Relaxed structures: V4GaC2As

In V4GaC2As, every Ga atom was replaced by Zn, In or Pb. Each began in the structure of V4GaC2As, and the atoms and the lattice relaxed within its symmetry.

V4GaC2As (P-6m2), relaxed in PBEsol (our DFT code):
{"group": "P-6m2", "cell": {"a": 2.987, "c": 11.984}, "sites": [["As", "1d", "1/3", "2/3", 0.5], ["C", "2i", "2/3", "1/3", 0.2576], ["Ga", "1a", 0, 0, 0], ["V", "2g", 0, 0, 0.3485], ["V", "2h", "1/3", "2/3", 0.1712]]}

V4GaC2As (P-6m2), relaxed in r2SCAN-L (VASP):
{"group": "P-6m2", "cell": {"a": 3.031, "c": 11.989}, "sites": [["As", "1d", "1/3", "2/3", 0.5], ["C", "2i", "2/3", "1/3", 0.2575], ["Ga", "1a", 0, 0, 0], ["V", "2g", 0, 0, 0.3487], ["V", "2h", "1/3", "2/3", 0.1709]]}

V4GaC2As (P-6m2), relaxed in HSE06 (our DFT code):
{"group": "P-6m2", "cell": {"a": 2.995, "c": 11.892}, "sites": [["As", "1d", "1/3", "2/3", 0.5], ["C", "2i", "2/3", "1/3", 0.2583], ["Ga", "1a", 0, 0, 0], ["V", "2g", 0, 0, 0.3505], ["V", "2h", "1/3", "2/3", 0.1729]]}

V4ZnC2As (P-6m2), relaxed in PBEsol (our DFT code):
{"group": "P-6m2", "cell": {"a": 2.982, "c": 12.047}, "sites": [["As", "1d", "1/3", "2/3", 0.5], ["C", "2i", "2/3", "1/3", 0.2582], ["V", "2g", 0, 0, 0.3499], ["V", "2h", "1/3", "2/3", 0.1743], ["Zn", "1a", 0, 0, 0]]}

V4ZnC2As (P-6m2), relaxed in r2SCAN-L (VASP):
{"group": "P-6m2", "cell": {"a": 3.025, "c": 12.081}, "sites": [["As", "1d", "1/3", "2/3", 0.5], ["C", "2i", "2/3", "1/3", 0.2585], ["V", "2g", 0, 0, 0.3506], ["V", "2h", "1/3", "2/3", 0.1747], ["Zn", "1a", 0, 0, 0]]}

V4ZnC2As (P-6m2), relaxed in HSE06 (our DFT code):
{"group": "P-6m2", "cell": {"a": 2.998, "c": 11.985}, "sites": [["As", "1d", "1/3", "2/3", 0.5], ["C", "2i", "2/3", "1/3", 0.2603], ["V", "2g", 0, 0, 0.3524], ["V", "2h", "1/3", "2/3", 0.1785], ["Zn", "1a", 0, 0, 0]]}

V4InC2As (P-6m2), relaxed in PBEsol (our DFT code):
{"group": "P-6m2", "cell": {"a": 3.024, "c": 12.372}, "sites": [["As", "1d", "1/3", "2/3", 0.5], ["C", "2i", "2/3", "1/3", 0.2673], ["In", "1a", 0, 0, 0], ["V", "2g", 0, 0, 0.3553], ["V", "2h", "1/3", "2/3", 0.1861]]}

V4InC2As (P-6m2), relaxed in HSE06 (our DFT code):
{"group": "P-6m2", "cell": {"a": 3.033, "c": 12.286}, "sites": [["As", "1d", "1/3", "2/3", 0.5], ["C", "2i", "2/3", "1/3", 0.268], ["In", "1a", 0, 0, 0], ["V", "2g", 0, 0, 0.3571], ["V", "2h", "1/3", "2/3", 0.1882]]}

V4PbC2As (P-6m2), relaxed in PBEsol (our DFT code):
{"group": "P-6m2", "cell": {"a": 3.093, "c": 12.21}, "sites": [["As", "1d", "1/3", "2/3", 0.5], ["C", "2i", "2/3", "1/3", 0.269], ["Pb", "1a", 0, 0, 0], ["V", "2g", 0, 0, 0.3555], ["V", "2h", "1/3", "2/3", 0.1904]]}

V4PbC2As (P-6m2), relaxed in r2SCAN-L (VASP):
{"group": "P-6m2", "cell": {"a": 3.143, "c": 12.244}, "sites": [["As", "1d", "1/3", "2/3", 0.5], ["C", "2i", "2/3", "1/3", 0.2692], ["Pb", "1a", 0, 0, 0], ["V", "2g", 0, 0, 0.3556], ["V", "2h", "1/3", "2/3", 0.192]]}

V4PbC2As (P-6m2), relaxed in HSE06 (our DFT code):
{"group": "P-6m2", "cell": {"a": 3.119, "c": 12.039}, "sites": [["As", "1d", "1/3", "2/3", 0.5], ["C", "2i", "2/3", "1/3", 0.2686], ["Pb", "1a", 0, 0, 0], ["V", "2g", 0, 0, 0.3544], ["V", "2h", "1/3", "2/3", 0.1927]]}

V4PbC2As (P-6m2), held on the lattice of V4GaC2As, relaxed in r2SCAN (our DFT code):
{"group": "P-6m2", "cell": {"a": 3.017, "c": 11.98}, "sites": [["As", "1d", "1/3", "2/3", 0.5], ["C", "2i", "2/3", "1/3", 0.2669], ["Pb", "1a", 0, 0, 0], ["V", "2g", 0, 0, 0.3559], ["V", "2h", "1/3", "2/3", 0.1859]]}

V4PbC2As (P-6m2), held on the lattice of V4GaC2As, relaxed in PBEsol (our DFT code):
{"group": "P-6m2", "cell": {"a": 2.987, "c": 11.984}, "sites": [["As", "1d", "1/3", "2/3", 0.5], ["C", "2i", "2/3", "1/3", 0.2668], ["Pb", "1a", 0, 0, 0], ["V", "2g", 0, 0, 0.3553], ["V", "2h", "1/3", "2/3", 0.1849]]}

V4PbC2As (P-6m2), held on the lattice of V4GaC2As, relaxed in r2SCAN-L (VASP):
{"group": "P-6m2", "cell": {"a": 3.031, "c": 11.988}, "sites": [["As", "1d", "1/3", "2/3", 0.5], ["C", "2i", "2/3", "1/3", 0.267], ["Pb", "1a", 0, 0, 0], ["V", "2g", 0, 0, 0.3557], ["V", "2h", "1/3", "2/3", 0.1858]]}

V4PbC2As (P-6m2), held on the lattice of V4GaC2As, relaxed in HSE06 (our DFT code):
{"group": "P-6m2", "cell": {"a": 2.995, "c": 11.892}, "sites": [["As", "1d", "1/3", "2/3", 0.5], ["C", "2i", "2/3", "1/3", 0.2671], ["Pb", "1a", 0, 0, 0], ["V", "2g", 0, 0, 0.3562], ["V", "2h", "1/3", "2/3", 0.1862]]}
